Relaxed structures: AgInO2

In AgInO2, one In atom in 7 was replaced by Fe or Pt. All runs used one cell of 28 atoms, in which the atoms and the lattice relaxed.

Fe substituting for In in AgInO2 (R-3m), 1 in 7, spin-polarized, relaxed in r2SCAN (VASP) (doubtful: the run may have ended in a false, metastable or unconverged electronic or spin state):
{"group": "R-3", "cell": {"a": 8.549, "c": 18.897}, "sites": [["Ag", "3b", 0, 0, 0.5], ["Ag", "18f", 0.0459, 0.2269, 0.1647], ["Fe", "3a", 0, 0, 0], ["In", "18f", 0.053, 0.2436, 0.6668], ["O", "6c", 0, 0, 0.3905], ["O", "18f", 0.0418, 0.2127, 0.0544], ["O", "18f", 0.0517, 0.2404, 0.2755]]}

Fe substituting for In in AgInO2 (R-3m), 1 in 7, spin-polarized, relaxed in PBEsol (VASP):
{"group": "R-3", "cell": {"a": 8.532, "c": 18.753}, "sites": [["Ag", "3a", 0, 0, 0], ["Ag", "18f", 0.0444, 0.8203, 0.6646], ["Fe", "3b", 0, 0, 0.5], ["In", "18f", 0.0532, 0.8094, 0.1668], ["O", "6c", 0, 0, 0.109], ["O", "18f", 0.0412, 0.831, 0.5545], ["O", "18f", 0.0521, 0.8116, 0.7749]]}

Pt substituting for In in AgInO2 (R-3m), 1 in 7, relaxed in r2SCAN (VASP):
{"group": "R-3", "cell": {"a": 8.662, "c": 19.087}, "sites": [["Ag", "3b", 0, 0, 0.5], ["Ag", "18f", 0.0439, 0.2248, 0.1658], ["In", "18f", 0.0484, 0.2383, 0.6666], ["O", "6c", 0, 0, 0.3908], ["O", "18f", 0.0437, 0.221, 0.0544], ["O", "18f", 0.0488, 0.2393, 0.2763], ["Pt", "3a", 0, 0, 0]]}

Pt substituting for In in AgInO2 (R-3m), 1 in 7, relaxed in PBEsol (VASP):
{"group": "R-3", "cell": {"a": 8.654, "c": 18.911}, "sites": [["Ag", "3a", 0, 0, 0], ["Ag", "18f", 0.0421, 0.8207, 0.6657], ["In", "18f", 0.0485, 0.8101, 0.1665], ["O", "6c", 0, 0, 0.1086], ["O", "18f", 0.0432, 0.8239, 0.5548], ["O", "18f", 0.0489, 0.8097, 0.7758], ["Pt", "3b", 0, 0, 0.5]]}
